Computed properties of BaAg2Bi2 (P4/nmm)

The starting structure is a calculated one from the Open Quantum Materials Database.

How was it computed?
r2SCAN: meta-GGA DFT (our DFT code), gave the structure
PBEsol: plane-wave DFT (our DFT code), relaxed for itself
SevenNet-0: machine-learned potential, relaxed for itself

Computing times, on virtual CPUs of a shared AMD EPYC server
Method | k-points | One run
r2SCAN (our DFT code) | 7×7×3 | 61 s on 1 CPU
r2SCAN (GPAW) | 7×7×3 | not given
PBEsol (our DFT code) | 7×7×3 | 45 s on 1 CPU
r2SCAN+SOC (our DFT code) | 7×7×3 | 71 s on 2 CPUs
HSE06 (our DFT code) | 7×7×3 | 61 s on 8 CPUs
HSE12s (our DFT code) | 7×7×3 | 57 s on 8 CPUs
SevenNet-0 | n/a | under 1 s on 1 CPU
One run is the wall time to compute the 10-atom cell from scratch, at fixed geometry with those k-points, plus any analysis of its bands, orbitals and charges, which differs between methods.

The density of states is a broadened average over interpolated bands, and can be 20% or more from the value at the Fermi level itself.

What does the calculation predict?
Formation energy (eV/atom): r2SCAN gives −0.470, PBEsol gives −0.429, SevenNet-0 gives −0.427
Volume per atom (Å³): r2SCAN gives 29.43, PBEsol gives 28.25, SevenNet-0 gives 30.23
Density of states at E_F (states/eV per atom): r2SCAN gives 0.32, PBEsol gives 0.34
Highest phonon at Γ (cm⁻¹): PBEsol gives 144, SevenNet-0 gives 127

It has no band gap in r2SCAN. It has none in HSE06 or HSE12s either.

What is known of its stability?
At 0 K, PBEsol finds a vibration that is very soft or unstable.

Where are the atoms?
{"space_group": "P4/nmm (No. 129, origin choice 1)", "abc_angstrom": [4.91, 4.91, 12.206], "angles": [90, 90, 90], "sites": [["Ag", "2a", 0, 0, 0], ["Ag", "2c", 0, 0.5, 0.3616], ["Ba", "2c", 0.5, 0, 0.2367], ["Bi", "2b", 0, 0, 0.5], ["Bi", "2c", 0, 0.5, 0.1318]]}